NaCuGaBO4 (I-4)

NaCuGaBO4 was modelled from Ag2GaBO4 (I-4) by replacing 50% of the Ag by Cu in an ordered pattern, then replacing Ag by Na.

Structure relaxed by r2SCAN in our DFT code. Relaxed separately: the hybrid HSE06 (our DFT code) and PBEsol (our DFT code).

Computing times, on virtual CPUs of a shared AMD EPYC server
Method | k-points | One run
r2SCAN (our DFT code) | 10×10×10 | 1.7 min on 1 CPU
PBEsol (our DFT code) | 10×10×10 | 74 s on 1 CPU
MS1 (VASP) | 10×10×10 | not given
r2SCAN+D4 (our DFT code) | 10×10×10 | 44 s on 1 CPU
HSE06 (our DFT code) | 10×10×10 | 66 s on 8 CPUs
RPA@r2SCAN (VASP) | n/a | not given
One run is the wall time to compute the 8-atom cell from scratch, at fixed geometry with those k-points, plus any analysis of its bands, orbitals and charges, which differs between methods. The RPA's time for a cell covers about twenty starts of its program, on the primitive cell and several k-meshes, which count as one run.

Property | r2SCAN | HSE06 | PBEsol
Band gap (eV) | 0.69 | 2.41 | 0.29
Formation energy (eV/atom) | −1.834 | −1.771 | −1.712
Volume per atom (Å³) | 10.04 | 10.14 | 9.99
Bulk modulus (GPa) | n/a | n/a | 133
Harmonic-mean electron mass (m_e) | 0.395 | 0.393 | n/a
Shear modulus (GPa) | n/a | n/a | 47

In r2SCAN the gap is indirect; the valence edge is mainly Cu d.

At 0 K, r2SCAN finds no imaginary vibration at the zone centre. The RPA's numerical error is about 5 meV per atom in a crystal with a clear gap and 15 in one without, or at times three times that, so it doesn't resolve smaller differences. In RPA@r2SCAN (VASP), at the r2SCAN geometry, this crystal's formation energy from the elements is −1.918 eV/atom.

The crystal is tetragonal (I-4). Its primitive cell in JSON:
{"lattice_angstrom": [[-2.3845, -2.3845, 3.5298], [2.3845, 2.3845, 3.5298], [-2.3845, 2.3845, -3.5298]], "species": ["B", "O", "O", "O", "O", "Ga", "Cu", "Na"], "fractional": [[0.75, 0.25, 0.5], [0.4725, 0.9282, 0.1384], [0.0718, 0.2102, 0.5443], [0.7899, 0.3341, 0.8616], [0.6659, 0.5275, 0.4557], [0.5, 0.5, 0.0], [0.0, 0.0, 0.0], [0.25, 0.75, 0.5]]}

Na has 4 O at 2.32 Å; Ga has 4 O at 1.85 Å; Cu has 4 O at 2.11 Å.